Relaxed structures: Mn6FeCo5

Films of Mn6FeCo5 with (001) faces were cut to different thicknesses. Each has the bulk's composition, and bare surfaces. Indices refer to the conventional cell of the ordered crystal (Immm). On the cubic axes of the simpler crystal in which Fe and Co aren't told apart, (001) is of the type {110}. The in-plane lattice was held at the bulk's, and all atoms relaxed.

The (001) surface of Mn6FeCo5 (Immm), 5.9 Å film, spin-polarized, relaxed in PBEsol:
12
Lattice="5.603 0 0 0 3.9645 0 0 0 16.9744" pbc="T T F"
Mn 1.411 0 6.493
Mn 4.193 0 6.493
Co 0 1.982 6.64
Co 2.802 1.982 6.64
Co 0 0 8.487
Fe 2.802 0 8.487
Mn 1.408 1.982 8.487
Mn 4.195 1.982 8.487
Co 0 1.982 10.334
Co 2.802 1.982 10.334
Mn 1.411 0 10.482
Mn 4.193 0 10.482

The (001) surface of Mn6FeCo5 (Immm), 5.9 Å film, spin-polarized, relaxed in r2SCAN (doubtful):
12
Lattice="5.7111 0 0 0 4.0393 0 0 0 16.9744" pbc="T T F"
Mn 1.399 0 6.443
Mn 4.312 0 6.443
Co 0 2.02 6.389
Co 2.856 2.02 6.533
Co 0 0 8.487
Fe 2.856 0 8.487
Mn 1.362 2.02 8.487
Mn 4.35 2.02 8.487
Co 2.856 2.02 10.441
Mn 1.399 0 10.532
Mn 4.312 0 10.532
Co 0 2.02 10.585

The (001) surface of Mn6FeCo5 (Immm), 11.9 Å film, spin-polarized, relaxed in PBEsol:
24
Lattice="5.603 0 0 0 3.9645 0 0 0 22.9234" pbc="T T F"
Mn 1.402 0 6.464
Mn 4.201 0 6.464
Co 0 1.982 6.669
Co 2.802 1.982 6.654
Co 0 0 8.51
Fe 2.802 0 8.527
Mn 1.414 1.982 8.488
Mn 4.189 1.982 8.488
Mn 1.406 0 10.456
Mn 4.197 0 10.456
Co 0 1.982 10.474
Co 2.802 1.982 10.485
Co 0 0 12.439
Co 2.802 0 12.449
Mn 1.395 1.982 12.467
Mn 4.208 1.982 12.467
Mn 1.387 0 14.435
Mn 4.216 0 14.435
Fe 0 1.982 14.396
Co 2.802 1.982 14.414
Co 0 0 16.269
Co 2.802 0 16.255
Mn 1.399 1.982 16.459
Mn 4.204 1.982 16.459

The (001) surface of Mn6FeCo5 (Immm), 11.9 Å film, spin-polarized, relaxed in r2SCAN (doubtful):
24
Lattice="5.7111 0 0 0 4.0393 0 0 0 22.9234" pbc="T T F"
Mn 1.381 0 6.303
Mn 4.33 0 6.303
Co 0 2.02 6.326
Co 2.856 2.02 6.519
Fe 2.856 0 8.314
Co 0 0 8.383
Mn 1.353 2.02 8.422
Mn 4.358 2.02 8.422
Co 2.856 2.02 10.394
Mn 1.407 0 10.478
Mn 4.304 0 10.478
Co 0 2.02 10.462
Mn 1.449 2.02 12.446
Mn 4.262 2.02 12.446
Co 0 0 12.53
Co 2.856 0 12.462
Mn 1.503 0 14.501
Mn 4.208 0 14.501
Co 2.856 2.02 14.54
Fe 0 2.02 14.609
Co 0 0 16.405
Co 2.856 0 16.597
Mn 1.474 2.02 16.62
Mn 4.237 2.02 16.62

The (001) surface of Mn6FeCo5 (Immm), 17.8 Å film, spin-polarized, relaxed in PBEsol:
36
Lattice="5.603 0 0 0 3.9645 0 0 0 28.8724" pbc="T T F"
Mn 1.402 0 6.466
Mn 4.201 0 6.466
Co 0 1.982 6.671
Co 2.802 1.982 6.657
Co 0 0 8.51
Fe 2.802 0 8.525
Mn 1.414 1.982 8.489
Mn 4.19 1.982 8.489
Mn 1.406 0 10.458
Mn 4.197 0 10.458
Co 0 1.982 10.468
Co 2.802 1.982 10.475
Co 0 0 12.437
Co 2.802 0 12.444
Mn 1.396 1.982 12.464
Mn 4.207 1.982 12.464
Mn 1.389 0 14.436
Mn 4.214 0 14.436
Fe 0 1.982 14.436
Co 2.802 1.982 14.436
Co 0 0 16.435
Co 2.802 0 16.428
Mn 1.396 1.982 16.408
Mn 4.207 1.982 16.408
Mn 1.406 0 18.414
Mn 4.197 0 18.414
Co 0 1.982 18.404
Co 2.802 1.982 18.397
Fe 2.802 0 20.347
Co 0 0 20.362
Mn 1.414 1.982 20.383
Mn 4.19 1.982 20.383
Co 0 1.982 22.201
Co 2.802 1.982 22.215
Mn 1.402 0 22.406
Mn 4.201 0 22.406

The (001) surface of Mn6FeCo5 (Immm), 17.8 Å film, spin-polarized, relaxed in r2SCAN (doubtful):
36
Lattice="5.7111 0 0 0 4.0393 0 0 0 28.8724" pbc="T T F"
Mn 1.373 0 6.21
Mn 4.338 0 6.21
Co 0 2.02 6.25
Co 2.856 2.02 6.442
Fe 2.856 0 8.21
Co 0 0 8.301
Mn 1.352 2.02 8.339
Mn 4.359 2.02 8.339
Co 2.856 2.02 10.308
Mn 1.411 0 10.39
Mn 4.3 0 10.39
Co 0 2.02 10.378
Mn 1.457 2.02 12.345
Mn 4.254 2.02 12.345
Co 2.856 0 12.4
Co 0 0 12.467
Mn 1.494 0 14.436
Mn 4.218 0 14.436
Fe 0 2.02 14.436
Co 2.856 2.02 14.436
Co 0 0 16.406
Co 2.856 0 16.472
Mn 1.457 2.02 16.527
Mn 4.254 2.02 16.527
Mn 1.411 0 18.483
Mn 4.3 0 18.483
Co 0 2.02 18.495
Co 2.856 2.02 18.564
Mn 1.352 2.02 20.533
Mn 4.359 2.02 20.533
Co 0 0 20.572
Fe 2.856 0 20.662
Co 2.856 2.02 22.43
Co 0 2.02 22.622
Mn 1.373 0 22.663
Mn 4.338 0 22.663
